Computed properties of LaPtGeSi (Cmcm)

The starting structure is a calculated one from the Open Quantum Materials Database.

How was it computed?
Our DFT code relaxed the cell in r2SCAN, with our DFT code's soft PAW datasets, plane waves to 500 eV, Gaussian smearing of 0.1 eV. A copy was also relaxed with PBEsol (our DFT code), the machine-learned potential PET-OMat-S and BEEF-vdW (VASP).

Computing times, on virtual CPUs of a shared AMD EPYC server
Method | k-points | One run
r2SCAN (our DFT code) | 9×9×9 | 1.8 min on 1 CPU
r2SCAN (VASP) | 9×9×9 | not given
PBEsol (our DFT code) | 9×9×9 | 82 s on 1 CPU
BEEF-vdW (VASP) | 9×9×9 | not given
r2SCAN+SOC (our DFT code) | 9×9×9 | 7.9 min on 12 CPUs
HSE06 (our DFT code) | 7×7×7 | 51 s on 8 CPUs
PET-OMat-S | n/a | under 1 s on 1 CPU
One run is the wall time to compute the 8-atom cell from scratch, at fixed geometry with those k-points, plus any analysis of its bands, orbitals and charges, which differs between methods.

BEEF-vdW is a GGA with nonlocal correlation for dispersion forces, fitted with surface chemistry in mind. The density of states is a broadened average over interpolated bands, and can be 20% or more from the value at the Fermi level itself.

Where are the atoms?
Orthorhombic, Cmcm (No. 63), with a = 4.356 Å, b = 17.224 Å, c = 4.341 Å
Si 4c (0, 0.2499, 3/4)
Ge 4c (0, 0.4615, 1/4)
La 4c (0, 0.1084, 1/4)
Pt 4c (0, 0.3152, 1/4)

What does the calculation predict?
Property | Method and value
Formation energy (eV/atom) | r2SCAN gives −1.110, PBEsol gives −1.083, PET-OMat-S gives −1.048, BEEF-vdW gives −0.971
Volume per atom (Å³) | r2SCAN gives 20.36, PBEsol gives 19.86, PET-OMat-S gives 20.54, BEEF-vdW gives 20.77
Bulk modulus (GPa) | PBEsol gives 118, PET-OMat-S gives 102
Density of states at E_F (states/eV per atom) | r2SCAN gives 0.32, PBEsol gives 0.34, BEEF-vdW gives 0.36
Shear modulus (GPa) | PBEsol gives 57, PET-OMat-S gives 51
Debye temperature from elasticity (K) | PBEsol gives 307, PET-OMat-S gives 291
Highest phonon at Γ (cm⁻¹) | PBEsol gives 336, PET-OMat-S gives 326

It has no band gap in r2SCAN. It has none in HSE06 either.

What is known of its stability?
At 0 K, PBEsol finds no imaginary vibration at the zone centre.